Relaxed structures: VO2

Biaxial strain was applied to VO2 in the (001) plane. Positive strain is tensile. The atoms and the rest of the lattice relaxed, so that the only stress is the imposed one.

VO2 (P42/mnm), -0.5% biaxial strain in the (001) plane, relaxed in r2SCAN (VASP) (doubtful):
{"group": "P4_2/mnm", "cell": {"a": 4.547, "c": 2.785}, "sites": [["O", "4g", 0.2015, 0.7985, 0], ["V", "2b", 0, 0, 0.5]]}

VO2 (P42/mnm), -0.5% biaxial strain in the (001) plane, relaxed in PBEsol (VASP) (doubtful):
{"group": "P4_2/mnm", "cell": {"a": 4.549, "c": 2.755}, "sites": [["O", "4g", 0.2025, 0.7975, 0], ["V", "2b", 0, 0, 0.5]]}

VO2 (P42/mnm), +0.5% biaxial strain in the (001) plane, relaxed in r2SCAN (VASP) (doubtful):
{"group": "P4_2/mnm", "cell": {"a": 4.593, "c": 2.762}, "sites": [["O", "4g", 0.2018, 0.7982, 0], ["V", "2b", 0, 0, 0.5]]}

VO2 (P42/mnm), +0.5% biaxial strain in the (001) plane, relaxed in PBEsol (VASP) (doubtful):
{"group": "P4_2/mnm", "cell": {"a": 4.594, "c": 2.733}, "sites": [["O", "4g", 0.2027, 0.7973, 0], ["V", "2b", 0, 0, 0.5]]}

VO2 (P42/mnm), +1% biaxial strain in the (001) plane, relaxed in r2SCAN (VASP) (doubtful):
{"group": "P4_2/mnm", "cell": {"a": 4.616, "c": 2.751}, "sites": [["O", "4g", 0.2019, 0.7981, 0], ["V", "2b", 0, 0, 0.5]]}

VO2 (P42/mnm), +1% biaxial strain in the (001) plane, relaxed in PBEsol (VASP) (doubtful):
{"group": "P4_2/mnm", "cell": {"a": 4.617, "c": 2.723}, "sites": [["O", "4g", 0.2027, 0.7973, 0], ["V", "2b", 0, 0, 0.5]]}

VO2 (P42/mnm), +1% biaxial strain in the (001) plane, other dimensions held, relaxed in r2SCAN (VASP) (doubtful):
{"group": "P4_2/mnm", "cell": {"a": 4.616, "c": 2.773}, "sites": [["O", "4g", 0.2011, 0.7989, 0], ["V", "2b", 0, 0, 0.5]]}

VO2 (P42/mnm), +1% biaxial strain in the (001) plane, other dimensions held, relaxed in PBEsol (VASP) (doubtful):
{"group": "P4_2/mnm", "cell": {"a": 4.617, "c": 2.744}, "sites": [["O", "4g", 0.202, 0.798, 0], ["V", "2b", 0, 0, 0.5]]}
